Relaxed structures: WO3

Biaxial strain was applied to WO3 in the (001) plane. Positive strain is tensile. The atoms and the rest of the lattice relaxed, so that the only stress is the imposed one.

WO3 (P1), relaxed in PBE (VASP):
28
Lattice="-7.3936 0.0001 0.0006 -0.0243 7.711 -0.0009 -0.045 -1.5173 -8.025" pbc="T T T"
O -1.33 3.412 -7.606
O -6.131 3.463 -7.569
W -7.333 2.026 -7.52
O -3.773 4.829 -7.193
W -2.003 4.945 -6.781
W -5.73 5.105 -6.593
O -0.084 5.195 -6.063
O -7.338 1.471 -5.897
O -5.055 6.391 -5.405
O -2.426 6.354 -5.446
O -2.423 3.674 -5.247
O -5.122 3.752 -5.212
O -3.687 1.104 -4.81
W -3.597 -0.559 -4.234
W -3.758 3.413 -4.025
O -3.717 5.051 -3.341
O -5.026 -0.257 -2.875
O -2.349 -0.202 -2.869
O -5.054 2.435 -2.851
O -2.403 2.508 -2.842
O -0.02 0.989 -2.15
W -5.639 1.075 -1.718
W -1.985 1.238 -1.573
O -3.708 1.159 -0.987
O -6.072 2.467 -0.397
O -1.29 2.505 -0.384
O -1.566 7.582 -0.152
O -5.869 7.607 -0.123

WO3 (P1), -0.75% biaxial strain in the (001) plane, relaxed in PBE (VASP):
28
Lattice="-7.3378 -0.0001 0.0042 -0.0239 7.6493 0.0166 -0.0408 -1.5232 -8.1206" pbc="T T T"
O -1.326 3.363 -7.664
W -7.265 1.979 -7.605
O -6.078 3.422 -7.614
O -3.75 4.793 -7.234
W -1.965 4.901 -6.836
W -5.674 5.073 -6.653
O -0.092 5.151 -6.113
O -7.265 1.374 -5.998
O -2.402 6.313 -5.49
O -5.023 6.35 -5.447
O -2.395 3.628 -5.3
O -5.096 3.708 -5.256
O -3.661 1.108 -4.82
W -3.559 -0.573 -4.272
W -3.73 3.362 -4.083
O -3.684 5.009 -3.401
O -4.997 -0.278 -2.901
O -2.326 -0.22 -2.897
O -5.026 2.411 -2.881
O -2.378 2.487 -2.865
O -0.028 0.962 -2.163
W -5.576 1.054 -1.739
W -1.951 1.224 -1.599
O -3.686 1.129 -1.011
O -6.02 2.465 -0.431
O -1.289 2.494 -0.403
O -1.555 7.524 -0.127
O -5.841 7.558 -0.091

WO3 (P1), -1.5% biaxial strain in the (001) plane, relaxed in PBE (VASP):
28
Lattice="-7.2824 -0.0001 0.0086 -0.0238 7.5914 0.0319 -0.0355 -1.5277 -8.2148" pbc="T T T"
W -7.199 1.937 -7.693
O -1.321 3.32 -7.724
O -6.025 3.387 -7.661
O -3.725 4.762 -7.278
W -1.926 4.862 -6.892
W -5.617 5.044 -6.714
O -0.097 5.11 -6.156
O -7.194 1.283 -6.105
O -4.991 6.31 -5.487
O -2.377 6.274 -5.532
O -2.368 3.585 -5.354
O -5.069 3.665 -5.301
O -3.636 1.107 -4.832
W -3.524 -0.59 -4.31
W -3.703 3.312 -4.143
O -3.652 4.967 -3.459
O -4.967 -0.298 -2.924
O -2.306 -0.237 -2.922
O -4.998 2.389 -2.911
O -2.354 2.464 -2.89
O -0.034 0.935 -2.177
W -5.511 1.036 -1.759
W -1.917 1.21 -1.627
O -3.664 1.1 -1.028
O -5.968 2.468 -0.466
O -1.287 2.487 -0.426
O -5.817 7.518 -0.057
O -1.542 7.474 -0.101

WO3 (P1), -2.25% biaxial strain in the (001) plane, relaxed in PBE (VASP):
28
Lattice="-7.2269 -0.0001 0.0107 -0.0236 7.5335 0.0506 -0.0327 -1.536 -8.3041" pbc="T T T"
W -7.125 1.9 -7.778
O -1.316 3.271 -7.78
O -5.968 3.351 -7.705
O -3.702 4.726 -7.325
W -1.895 4.814 -6.944
W -5.567 5.022 -6.763
O -7.112 1.192 -6.212
O -0.103 5.062 -6.187
O -2.353 6.225 -5.567
O -4.959 6.27 -5.524
O -2.344 3.534 -5.405
O -5.046 3.623 -5.344
O -3.609 1.1 -4.847
W -3.481 -0.608 -4.339
W -3.681 3.258 -4.201
O -3.621 4.918 -3.509
O -4.937 -0.322 -2.946
O -2.285 -0.256 -2.945
O -4.973 2.36 -2.944
O -2.336 2.441 -2.911
O -0.042 0.903 -2.194
W -5.456 1.014 -1.783
W -1.891 1.204 -1.642
O -3.643 1.071 -1.036
O -5.917 2.475 -0.51
O -1.284 2.485 -0.447
O -1.526 7.425 -0.07
O -5.796 7.484 -0.019

WO3 (P1), -2.25% biaxial strain in the (001) plane, other dimensions held, relaxed in PBE (VASP):
28
Lattice="-7.2269 0 0.0001 -0.0236 7.5341 -0.0002 -0.0445 -1.4833 -8.0292" pbc="T T T"
O -1.311 3.238 -7.59
O -5.972 3.311 -7.512
W -7.148 1.872 -7.403
O -3.711 4.702 -7.218
W -1.923 4.801 -6.817
W -5.595 4.996 -6.627
O -0.114 5.085 -6.045
O -7.145 1.344 -5.766
O -2.359 6.302 -5.558
O -4.961 6.339 -5.495
O -2.34 3.612 -5.239
O -5.048 3.703 -5.175
O -3.609 1.213 -4.796
W -3.495 -0.492 -4.311
W -3.673 3.376 -4.014
O -3.613 5.05 -3.395
O -4.95 -0.24 -2.957
O -2.265 -0.169 -2.936
O -4.956 2.469 -2.79
O -2.342 2.554 -2.757
O -0.045 1.025 -2.202
W -5.494 1.034 -1.742
W -1.917 1.207 -1.579
O -3.647 1.053 -0.985
O -5.904 2.321 -0.302
O -1.287 2.345 -0.253
O -1.49 7.298 -0.25
O -5.82 7.339 -0.203
